Relaxed structures: Ag2TlInS4

In Ag2TlInS4, every In atom was replaced by Al, Sc, Fe or Ga. Each began in the structure of Ag2TlInS4, and the atoms and the lattice relaxed within its symmetry.

Ag2ScTlS4 (I-4), relaxed in PBEsol (VASP):
{"group": "I-4", "cell": {"a": 5.776, "c": 11.524}, "sites": [["Ag", "2a", 0, 0, 0], ["Ag", "2c", 0, 0.5, 0.25], ["S", "8g", 0.2426, 0.2492, 0.3787], ["Sc", "2b", 0, 0, 0.5], ["Tl", "2d", 0, 0.5, 0.75]]}

Ag2TlFeS4 (I-4), spin-polarized, relaxed in PBEsol (VASP):
{"group": "I-4", "cell": {"a": 5.652, "c": 11.106}, "sites": [["Ag", "2a", 0, 0, 0], ["Ag", "2c", 0, 0.5, 0.25], ["Fe", "2b", 0, 0, 0.5], ["S", "8g", 0.2189, 0.2387, 0.3892], ["Tl", "2d", 0, 0.5, 0.75]]}

Ag2TlFeS4 (I-4), held on the lattice of Ag2TlInS4, spin-polarized, relaxed in r2SCAN (VASP):
{"group": "I-4", "cell": {"a": 5.909, "c": 11.514}, "sites": [["Ag", "2a", 0, 0, 0], ["Ag", "2c", 0, 0.5, 0.25], ["Fe", "2b", 0, 0, 0.5], ["S", "8g", 0.2274, 0.2288, 0.3856], ["Tl", "2d", 0, 0.5, 0.75]]}

Ag2TlFeS4 (I-4), held on the lattice of Ag2TlInS4, spin-polarized, relaxed in PBEsol (VASP):
{"group": "I-4", "cell": {"a": 5.823, "c": 11.503}, "sites": [["Ag", "2a", 0, 0, 0], ["Ag", "2c", 0, 0.5, 0.25], ["Fe", "2b", 0, 0, 0.5], ["S", "8g", 0.2174, 0.2361, 0.3897], ["Tl", "2d", 0, 0.5, 0.75]]}
